Relaxed structures: MgZr6Sn

In MgZr6Sn, every Mg atom was replaced by Al, Zn or Ag. Each began in the structure of MgZr6Sn, and the atoms and the lattice relaxed within its symmetry.

MgZr6Sn (P-6m2), relaxed in PBEsol (our DFT code):
{"group": "P-6m2", "cell": {"a": 6.243, "c": 5.117}, "sites": [["Mg", "1a", 0, 0, 0], ["Sn", "1d", "1/3", "2/3", 0.5], ["Zr", "3j", 0.0059, 0.5029, 0], ["Zr", "3k", 0.3335, 0.1667, 0.5]]}

MgZr6Sn (P-6m2), relaxed in MS-B86bl (VASP):
{"group": "P-6m2", "cell": {"a": 6.323, "c": 5.17}, "sites": [["Mg", "1a", 0, 0, 0], ["Sn", "1d", "1/3", "2/3", 0.5], ["Zr", "3j", 0.006, 0.503, 0], ["Zr", "3k", 0.3338, 0.1669, 0.5]]}

AlZr6Sn (P-6m2), relaxed in r2SCAN (our DFT code):
{"group": "P-6m2", "cell": {"a": 6.255, "c": 5.131}, "sites": [["Al", "1a", 0, 0, 0], ["Sn", "1d", "1/3", "2/3", 0.5], ["Zr", "3j", 0.0056, 0.5028, 0], ["Zr", "3k", 0.3256, 0.1628, 0.5]]}

AlZr6Sn (P-6m2), relaxed in MS-B86bl (VASP):
{"group": "P-6m2", "cell": {"a": 6.243, "c": 5.139}, "sites": [["Al", "1a", 0, 0, 0], ["Sn", "1d", "1/3", "2/3", 0.5], ["Zr", "3j", 0.0045, 0.5022, 0], ["Zr", "3k", 0.327, 0.1635, 0.5]]}

ZnZr6Sn (P-6m2), relaxed in r2SCAN (our DFT code):
{"group": "P-6m2", "cell": {"a": 6.231, "c": 5.126}, "sites": [["Sn", "1d", "1/3", "2/3", 0.5], ["Zn", "1a", 0, 0, 0], ["Zr", "3j", 0.0068, 0.5034, 0], ["Zr", "3k", 0.3266, 0.1633, 0.5]]}

ZnZr6Sn (P-6m2), relaxed in MS-B86bl (VASP):
{"group": "P-6m2", "cell": {"a": 6.218, "c": 5.126}, "sites": [["Sn", "1d", "1/3", "2/3", 0.5], ["Zn", "1a", 0, 0, 0], ["Zr", "3j", 0.0057, 0.5029, 0], ["Zr", "3k", 0.3281, 0.164, 0.5]]}

AgZr6Sn (P-6m2), relaxed in r2SCAN (our DFT code):
{"group": "P-6m2", "cell": {"a": 6.25, "c": 5.173}, "sites": [["Ag", "1a", 0, 0, 0], ["Sn", "1d", "1/3", "2/3", 0.5], ["Zr", "3j", 0.0084, 0.5042, 0], ["Zr", "3k", 0.3297, 0.1649, 0.5]]}

AgZr6Sn (P-6m2), relaxed in MS-B86bl (VASP):
{"group": "P-6m2", "cell": {"a": 6.239, "c": 5.17}, "sites": [["Ag", "1a", 0, 0, 0], ["Sn", "1d", "1/3", "2/3", 0.5], ["Zr", "3j", 0.0075, 0.5037, 0], ["Zr", "3k", 0.3306, 0.1653, 0.5]]}

AlZr6Sn (P-6m2), held on the lattice of MgZr6Sn, relaxed in PBEsol (our DFT code):
{"group": "P-6m2", "cell": {"a": 6.243, "c": 5.117}, "sites": [["Al", "1a", 0, 0, 0], ["Sn", "1d", "1/3", "2/3", 0.5], ["Zr", "3j", 0.0044, 0.5022, 0], ["Zr", "3k", 0.3269, 0.1634, 0.5]]}

AlZr6Sn (P-6m2), held on the lattice of MgZr6Sn, relaxed in r2SCAN (our DFT code):
{"group": "P-6m2", "cell": {"a": 6.33, "c": 5.167}, "sites": [["Al", "1a", 0, 0, 0], ["Sn", "1d", "1/3", "2/3", 0.5], ["Zr", "3j", 0.0057, 0.5028, 0], ["Zr", "3k", 0.3255, 0.1628, 0.5]]}

AlZr6Sn (P-6m2), held on the lattice of MgZr6Sn, relaxed in MS-B86bl (VASP):
{"group": "P-6m2", "cell": {"a": 6.323, "c": 5.17}, "sites": [["Al", "1a", 0, 0, 0], ["Sn", "1d", "1/3", "2/3", 0.5], ["Zr", "3j", 0.0046, 0.5023, 0], ["Zr", "3k", 0.327, 0.1635, 0.5]]}
